Relaxed structures: SiGe

The crystal structure of SiGe was changed from Pmm2 to zinc blende or wurtzite. The composition was held, and the atoms and the lattice relaxed within each structure's symmetry.

SiGe (Pmm2), relaxed in r2SCAN (VASP):
{"group": "Pmm2", "cell": {"a": 3.923, "b": 3.925, "c": 16.628}, "sites": [["Ge", "1a", 0, 0, 0.5034], ["Ge", "1b", 0, 0.5, 0.0837], ["Ge", "1b", 0, 0.5, 0.4167], ["Ge", "1d", 0.5, 0.5, 0.3299], ["Ge", "1d", 0.5, 0.5, 0.6696], ["Ge", "1d", 0.5, 0.5, 0.9967], ["Si", "1a", 0, 0, 0.1669], ["Si", "1a", 0, 0, 0.8333], ["Si", "1b", 0, 0.5, 0.7532], ["Si", "1c", 0.5, 0, 0.2467], ["Si", "1c", 0.5, 0, 0.5863], ["Si", "1c", 0.5, 0, 0.9136]]}

SiGe (Pmm2), relaxed in PBEsol (GPAW):
{"group": "Pmm2", "cell": {"a": 3.93, "b": 3.934, "c": 16.649}, "sites": [["Ge", "1a", 0, 0, 0.5035], ["Ge", "1b", 0, 0.5, 0.0836], ["Ge", "1b", 0, 0.5, 0.4167], ["Ge", "1d", 0.5, 0.5, 0.3298], ["Ge", "1d", 0.5, 0.5, 0.6698], ["Ge", "1d", 0.5, 0.5, 0.9965], ["Si", "1a", 0, 0, 0.1669], ["Si", "1a", 0, 0, 0.8334], ["Si", "1b", 0, 0.5, 0.7536], ["Si", "1c", 0.5, 0, 0.2465], ["Si", "1c", 0.5, 0, 0.5865], ["Si", "1c", 0.5, 0, 0.9133]]}

SiGe (Pmm2), relaxed in LDA (CP2K):
{"group": "Pmm2", "cell": {"a": 3.879, "b": 3.881, "c": 16.427}, "sites": [["Ge", "1a", 0, 0, 0.503], ["Ge", "1b", 0, 0.5, 0.0836], ["Ge", "1b", 0, 0.5, 0.4167], ["Ge", "1d", 0.5, 0.5, 0.3304], ["Ge", "1d", 0.5, 0.5, 0.6692], ["Ge", "1d", 0.5, 0.5, 0.9971], ["Si", "1a", 0, 0, 0.1669], ["Si", "1a", 0, 0, 0.8333], ["Si", "1b", 0, 0.5, 0.7529], ["Si", "1c", 0.5, 0, 0.2471], ["Si", "1c", 0.5, 0, 0.5859], ["Si", "1c", 0.5, 0, 0.9139]]}
